Relaxed structures: Ti6Ga2O

Films of Ti6Ga2O with (111) faces were cut to different thicknesses. Each has the bulk's composition, and bare surfaces. Indices refer to the conventional cell of the ordered crystal (Fm-3m). The in-plane lattice was held at the bulk's, and all atoms relaxed.

The (111) surface of Ti6Ga2O (Fm-3m), 4.6 Å film, relaxed in r2SCAN:
9
Lattice="5.7218 0 0 -2.8609 4.9552 0 0 0 15.4011" pbc="T T F"
Ga 0 0 6.481
Ti 2.861 0.038 6.561
Ti 1.463 2.459 6.561
Ti 4.259 2.459 6.561
O 0 3.303 7.701
Ti 0 1.614 8.84
Ti -1.463 4.148 8.84
Ti 1.463 4.148 8.84
Ga 2.861 1.652 8.92

The (111) surface of Ti6Ga2O (Fm-3m), 4.6 Å film, relaxed in PBEsol:
9
Lattice="5.6772 0 0 -2.8386 4.9166 0 0 0 15.4011" pbc="T T F"
Ga 0 0 6.491
Ti 2.839 0.037 6.573
Ti 1.451 2.44 6.573
Ti 4.226 2.44 6.573
O 0 3.278 7.701
Ti 0 1.602 8.828
Ti -1.451 4.116 8.828
Ti 1.451 4.116 8.828
Ga 2.839 1.639 8.91

The (111) surface of Ti6Ga2O (Fm-3m), 9.3 Å film, relaxed in r2SCAN:
18
Lattice="5.7218 0 0 -2.8609 4.9552 0 0 0 20.0365" pbc="T T F"
Ga 0 0 6.381
Ti 2.861 0.032 6.51
Ti 1.459 2.461 6.51
Ti 4.263 2.461 6.51
O 0 3.303 7.69
Ga 2.861 1.652 8.825
Ti 0 1.586 8.892
Ti -1.488 4.162 8.892
Ti 1.488 4.162 8.892
Ti 1.373 0.793 11.145
Ti 4.349 0.793 11.145
Ti 2.861 3.37 11.145
Ga 0 3.303 11.211
O 2.861 1.652 12.346
Ti -1.402 2.494 13.527
Ti 1.402 2.494 13.527
Ti 0 4.923 13.527
Ga 0 0 13.656

The (111) surface of Ti6Ga2O (Fm-3m), 9.3 Å film, relaxed in PBEsol:
18
Lattice="5.6772 0 0 -2.8386 4.9166 0 0 0 20.0365" pbc="T T F"
Ga 0 0 6.406
Ti 2.839 0.038 6.551
Ti 1.453 2.439 6.551
Ti 4.225 2.439 6.551
O 0 3.278 7.699
Ga 2.839 1.639 8.838
Ti 0 1.583 8.898
Ti -1.468 4.125 8.898
Ti 1.468 4.125 8.898
Ti 1.371 0.791 11.139
Ti 4.307 0.791 11.139
Ti 2.839 3.334 11.139
Ga 0 3.278 11.199
O 2.839 1.639 12.338
Ti -1.386 2.477 13.486
Ti 1.386 2.477 13.486
Ti 0 4.878 13.486
Ga 0 0 13.63

The (111) surface of Ti6Ga2O (Fm-3m), 13.9 Å film, relaxed in r2SCAN:
27
Lattice="5.7218 0 0 -2.8609 4.9552 0 0 0 24.6719" pbc="T T F"
Ga 0 0 6.373
Ti 2.861 0.022 6.475
Ti 1.449 2.467 6.475
Ti 4.273 2.467 6.475
O 0 3.303 7.671
Ga 2.861 1.652 8.798
Ti 0 1.589 8.882
Ti -1.485 4.161 8.882
Ti 1.485 4.161 8.882
Ti 1.375 0.794 11.123
Ti 4.347 0.794 11.123
Ti 2.861 3.368 11.123
Ga 0 3.303 11.169
O 2.861 1.652 12.336
Ga 0 0 13.503
Ti -1.375 2.51 13.549
Ti 1.375 2.51 13.549
Ti 0 4.891 13.549
Ti 0 1.715 15.79
Ti -1.376 4.098 15.79
Ti 1.376 4.098 15.79
Ga 2.861 1.652 15.873
O 0 0 17
Ti 1.449 0.837 18.197
Ti 4.273 0.837 18.197
Ti 2.861 3.282 18.197
Ga 0 3.303 18.299

The (111) surface of Ti6Ga2O (Fm-3m), 13.9 Å film, relaxed in PBEsol:
27
Lattice="5.6772 0 0 -2.8386 4.9166 0 0 0 24.6719" pbc="T T F"
Ga 0 0 6.403
Ti 2.839 0.034 6.54
Ti 1.449 2.441 6.54
Ti 4.229 2.441 6.54
O 0 3.278 7.697
Ga 2.839 1.639 8.833
Ti 0 1.585 8.904
Ti -1.466 4.124 8.904
Ti 1.466 4.124 8.904
Ti 1.369 0.79 11.137
Ti 4.308 0.79 11.137
Ti 2.839 3.336 11.137
Ga 0 3.278 11.177
O 2.839 1.639 12.336
Ga 0 0 13.494
Ti -1.369 2.487 13.535
Ti 1.369 2.487 13.535
Ti 0 4.858 13.535
Ga 2.839 1.639 15.838
Ti 0 1.693 15.768
Ti -1.372 4.07 15.768
Ti 1.372 4.07 15.768
O 0 0 16.975
Ti 1.449 0.836 18.131
Ti 4.229 0.836 18.131
Ti 2.839 3.244 18.131
Ga 0 3.278 18.269

The (111) surface of Ti6Ga2O (Fm-3m), 18.5 Å film, relaxed in r2SCAN:
36
Lattice="5.7218 0 0 -2.8609 4.9552 0 0 0 29.3073" pbc="T T F"
Ga 0 0 6.356
Ti 2.861 0.021 6.456
Ti 1.448 2.467 6.456
Ti 4.274 2.467 6.456
O 0 3.303 7.654
Ga 2.861 1.652 8.78
Ti 0 1.589 8.865
Ti -1.485 4.161 8.865
Ti 1.485 4.161 8.865
Ti 1.376 0.794 11.104
Ti 4.346 0.794 11.104
Ti 2.861 3.367 11.104
Ga 0 3.303 11.151
O 2.861 1.652 12.319
Ga 0 0 13.486
Ti -1.374 2.51 13.53
Ti 1.374 2.51 13.53
Ti 0 4.89 13.53
Ti 0 1.717 15.777
Ga 2.861 1.652 15.821
Ti -1.374 4.097 15.777
Ti 1.374 4.097 15.777
O 0 0 16.988
Ti 1.485 0.858 18.203
Ti 4.236 0.858 18.203
Ti 2.861 3.24 18.203
Ga 0 3.303 18.157
Ti 2.861 0.063 20.442
Ti 1.485 2.446 20.442
Ti 4.237 2.446 20.442
Ga 0 0 20.528
O 0 3.303 21.654
Ti 0 1.631 22.851
Ti -1.448 4.14 22.851
Ti 1.448 4.14 22.851
Ga 2.861 1.652 22.951

The (111) surface of Ti6Ga2O (Fm-3m), 18.5 Å film, relaxed in PBEsol:
36
Lattice="5.6772 0 0 -2.8386 4.9166 0 0 0 29.3073" pbc="T T F"
Ga 0 0 6.407
Ti 2.839 0.033 6.538
Ti 1.448 2.442 6.538
Ti 4.23 2.442 6.538
O 0 3.278 7.697
Ga 2.839 1.639 8.832
Ti 0 1.585 8.906
Ti -1.466 4.124 8.906
Ti 1.466 4.124 8.906
Ti 1.369 0.791 11.136
Ti 4.308 0.791 11.136
Ti 2.839 3.335 11.136
Ga 0 3.278 11.179
O 2.839 1.639 12.336
Ga 0 0 13.496
Ti -1.369 2.488 13.535
Ti 1.369 2.488 13.535
Ti 0 4.858 13.535
Ga 2.839 1.639 15.812
Ti 0 1.698 15.773
Ti -1.369 4.068 15.773
Ti 1.369 4.068 15.773
O 0 0 16.971
Ga 0 3.278 18.129
Ti 1.469 0.848 18.172
Ti 4.208 0.848 18.172
Ti 2.839 3.22 18.172
Ti 2.839 0.053 20.401
Ti 1.466 2.432 20.401
Ti 4.212 2.432 20.401
Ga 0 0 20.475
O 0 3.278 21.61
Ti 0 1.606 22.769
Ti -1.448 4.113 22.769
Ti 1.448 4.113 22.769
Ga 2.839 1.639 22.9
